Relaxed structures: IrPTe

Films of IrPTe with (001) faces were cut to different thicknesses. Each has the bulk's composition, and bare surfaces. Indices refer to the conventional cell of the ordered crystal (P21/c). The in-plane lattice was held at the bulk's, and all atoms relaxed.

IrPTe (P21/c), relaxed in optPBE-vdW (VASP):
{"group": "P2_1/c", "cell": {"a": 6.386, "b": 6.133, "c": 6.317, "beta": 103.98}, "sites": [["Ir", "4e", 0.2228, 0.0241, 0.2416], ["P", "4e", 0.13, 0.1274, 0.8655], ["Te", "4e", 0.3444, 0.6223, 0.1582]]}

The (001) surface of IrPTe (P21/c), 6.0 Å film, relaxed in r2SCAN (VASP):
12
Lattice="6.307 0 0 0 6.0617 0 0 0 17.4247" pbc="T T F"
Te 4.013 2.33 6.548
P 0.733 0.9 6.85
Ir 5.039 6.061 7.322
Ir 1.561 2.87 7.565
Te 2.539 5.309 7.607
P 5.724 3.873 7.711
P 2.053 2.188 9.714
Te 5.238 0.753 9.818
Ir 6.216 3.192 9.859
Ir 2.738 0.001 10.103
P 0.737 5.161 10.574
Te 3.764 3.732 10.876

The (001) surface of IrPTe (P21/c), 6.0 Å film, relaxed in PBEsol (VASP):
12
Lattice="6.2606 0 0 0 6.0311 0 0 0 17.4247" pbc="T T F"
Te 3.958 2.315 6.566
P 0.698 0.905 6.853
Ir 4.97 6.029 7.336
Ir 1.534 2.86 7.569
Te 2.496 5.279 7.608
P 5.661 3.86 7.72
P 2.058 2.171 9.705
Te 5.224 0.752 9.817
Ir 6.185 3.171 9.856
Ir 2.75 0.002 10.089
P 0.761 5.126 10.572
Te 3.761 3.716 10.859

The (001) surface of IrPTe (P21/c), 6.0 Å film, relaxed in optPBE-vdW (VASP):
12
Lattice="6.3906 0 0 0 6.1337 0 0 0 17.4247" pbc="T T F"
Te 4.062 2.36 6.52
P 0.733 0.918 6.809
Ir 5.109 0.001 7.305
Ir 1.576 2.902 7.548
Te 2.572 5.372 7.588
P 5.802 3.927 7.708
P 2.078 2.206 9.717
Te 5.308 0.761 9.837
Ir 6.304 3.232 9.877
Ir 2.771 6.132 10.119
P 0.756 5.216 10.616
Te 3.818 3.774 10.905

The (001) surface of IrPTe (P21/c), 9.1 Å film, relaxed in r2SCAN (VASP):
18
Lattice="6.307 0 0 0 6.0617 0 0 0 20.4424" pbc="T T F"
Te 4.231 2.292 6.578
P 0.892 0.825 6.717
Ir 5.218 5.994 7.322
Ir 1.742 2.848 7.399
Te 2.644 5.303 7.64
P 5.927 3.798 7.868
P 1.736 2.23 9.573
Te 5.058 0.742 9.689
Ir 2.541 0.107 10.249
Ir 5.971 3.138 10.193
Te 3.453 3.773 10.753
P 0.469 5.26 10.869
P 2.585 0.767 12.575
Te 5.868 2.273 12.802
Ir 0.463 5.879 13.043
Ir 3.294 2.963 13.12
P 1.313 3.856 13.726
Te 4.28 5.323 13.864

The (001) surface of IrPTe (P21/c), 9.1 Å film, relaxed in PBEsol (VASP):
18
Lattice="6.2606 0 0 0 6.0311 0 0 0 20.4424" pbc="T T F"
Te 4.19 2.272 6.602
P 0.871 0.836 6.756
Ir 5.167 5.956 7.338
Ir 1.728 2.839 7.411
Te 2.629 5.269 7.644
P 5.881 3.786 7.878
P 1.721 2.206 9.581
Te 5.018 0.743 9.704
Ir 2.521 0.111 10.247
Ir 5.928 3.126 10.195
Te 3.431 3.759 10.738
P 0.468 5.222 10.862
P 2.568 0.77 12.564
Te 5.82 2.254 12.798
Ir 0.46 5.854 13.031
Ir 3.282 2.94 13.104
P 1.318 3.852 13.686
Te 4.259 5.288 13.84

The (001) surface of IrPTe (P21/c), 9.1 Å film, relaxed in optPBE-vdW (VASP):
18
Lattice="6.3906 0 0 0 6.1337 0 0 0 20.4424" pbc="T T F"
Te 4.265 2.317 6.532
P 0.878 0.843 6.684
Ir 5.277 6.063 7.29
Ir 1.741 2.876 7.372
Te 2.669 5.358 7.598
P 5.994 3.848 7.837
P 1.751 2.247 9.57
Te 5.119 0.758 9.692
Ir 6.059 3.182 10.189
Ir 2.565 0.115 10.253
Te 3.506 3.825 10.751
P 0.482 5.314 10.873
P 2.63 0.782 12.605
Te 5.955 2.292 12.844
Ir 0.493 5.943 13.071
Ir 3.348 2.997 13.153
P 1.356 3.91 13.758
Te 4.359 5.384 13.91

The (001) surface of IrPTe (P21/c), 12.1 Å film, relaxed in r2SCAN (VASP):
24
Lattice="6.307 0 0 0 6.0617 0 0 0 23.4601" pbc="T T F"
Te 4.218 2.306 6.573
P 0.885 0.829 6.715
Ir 5.205 6.009 7.315
Ir 1.728 2.863 7.38
Te 2.627 5.319 7.663
P 5.909 3.809 7.85
P 1.725 2.255 9.552
Te 5.053 0.746 9.683
Ir 5.971 3.152 10.175
Ir 2.53 0.137 10.264
Te 3.405 3.774 10.766
P 0.44 5.285 10.896
P 2.5 0.777 12.564
Te 5.841 2.288 12.694
Ir 0.41 5.925 13.196
Ir 3.276 2.91 13.285
Te 4.193 5.316 13.777
P 1.215 3.806 13.908
P 3.338 2.253 15.611
Te 0.312 0.742 15.797
Ir 4.042 0.052 16.145
Ir 1.211 3.199 16.08
P 2.055 5.233 16.746
Te 5.029 3.755 16.887

The (001) surface of IrPTe (P21/c), 12.1 Å film, relaxed in PBEsol (VASP):
24
Lattice="6.2606 0 0 0 6.0311 0 0 0 23.4601" pbc="T T F"
Te 4.189 2.29 6.607
P 0.88 0.836 6.738
Ir 5.168 5.973 7.333
Ir 1.728 2.853 7.398
Te 2.622 5.291 7.688
P 5.877 3.799 7.87
P 1.716 2.231 9.56
Te 5.021 0.748 9.697
Ir 5.935 3.143 10.185
Ir 2.518 0.139 10.269
Te 3.393 3.757 10.77
P 0.449 5.249 10.909
P 2.469 0.782 12.551
Te 5.786 2.274 12.69
Ir 0.4 5.892 13.191
Ir 3.244 2.888 13.275
Te 4.157 5.283 13.763
P 1.202 3.8 13.9
P 3.301 2.232 15.59
Te 0.296 0.74 15.772
Ir 4.01 0.058 16.127
Ir 1.19 3.178 16.062
P 2.038 5.195 16.722
Te 4.989 3.741 16.854

The (001) surface of IrPTe (P21/c), 12.1 Å film, relaxed in optPBE-vdW (VASP):
24
Lattice="6.3906 0 0 0 6.1337 0 0 0 23.4601" pbc="T T F"
Te 4.256 2.334 6.513
P 0.877 0.844 6.647
Ir 1.732 2.892 7.335
Ir 5.269 6.081 7.264
Te 2.652 5.381 7.616
P 5.981 3.862 7.806
P 1.736 2.274 9.527
Te 5.111 0.761 9.665
Ir 2.551 0.144 10.249
Ir 6.056 3.198 10.154
Te 3.452 3.822 10.754
P 0.451 5.342 10.892
P 2.527 0.792 12.568
Te 5.917 2.311 12.706
Ir 0.428 5.99 13.211
Ir 3.314 2.935 13.306
Te 4.258 5.373 13.795
P 1.243 3.859 13.933
P 3.388 2.272 15.654
Te 0.326 0.753 15.844
Ir 1.246 3.242 16.125
Ir 4.1 0.053 16.196
P 2.102 5.29 16.813
Te 5.113 3.8 16.947
